Relaxed structures: InScN2

A uniaxial stress strained InScN2 along [100]. Positive strain is tensile. Indices refer to the conventional cell of the ordered crystal (Pna21). On the hexagonal axes of the simpler crystal in which Sc and In aren't told apart, [100] is of the type <10-10>. The atoms and the rest of the lattice relaxed, so that the only stress is the imposed one.

InScN2 (Pna21), -2.4% uniaxial strain along [100], relaxed in PBEsol (Quantum ESPRESSO):
{"group": "Pna2_1", "cell": {"a": 5.968, "b": 7.121, "c": 5.528}, "sites": [["In", "4a", 0.0836, 0.6251, 0.0001], ["N", "4a", 0.0736, 0.119, 0.3773], ["N", "4a", 0.083, 0.6303, 0.3934], ["Sc", "4a", 0.0828, 0.1254, 0.9992]]}

InScN2 (Pna21), -1.2% uniaxial strain along [100], relaxed in PBEsol (Quantum ESPRESSO):
{"group": "Pna2_1", "cell": {"a": 6.041, "b": 7.082, "c": 5.507}, "sites": [["In", "4a", 0.0849, 0.6252, 0.9992], ["N", "4a", 0.0752, 0.1186, 0.3781], ["N", "4a", 0.0843, 0.6302, 0.3943], ["Sc", "4a", 0.0839, 0.1257, 0.9984]]}

InScN2 (Pna21), +1.2% uniaxial strain along [100], relaxed in PBEsol (Quantum ESPRESSO):
{"group": "Pna2_1", "cell": {"a": 6.188, "b": 7.02, "c": 5.449}, "sites": [["In", "4a", 0.0871, 0.6254, 0.9968], ["N", "4a", 0.078, 0.1179, 0.3803], ["N", "4a", 0.0866, 0.6299, 0.3967], ["Sc", "4a", 0.0858, 0.1262, 0.9963]]}

InScN2 (Pna21), +2.4% uniaxial strain along [100], relaxed in PBEsol (Quantum ESPRESSO):
{"group": "Pna2_1", "cell": {"a": 6.261, "b": 6.996, "c": 5.412}, "sites": [["In", "4a", 0.088, 0.6255, 0.9952], ["N", "4a", 0.0793, 0.1175, 0.3817], ["N", "4a", 0.0875, 0.6297, 0.3982], ["Sc", "4a", 0.0867, 0.1265, 0.9949]]}

InScN2 (Pna21), +2.4% uniaxial strain along [100], other dimensions held, relaxed in PBEsol (Quantum ESPRESSO):
{"group": "Pna2_1", "cell": {"a": 6.261, "b": 7.048, "c": 5.481}, "sites": [["In", "4a", 0.0873, 0.6253, 0.9967], ["N", "4a", 0.0787, 0.1177, 0.3802], ["N", "4a", 0.0873, 0.6301, 0.3967], ["Sc", "4a", 0.0861, 0.1262, 0.9963]]}
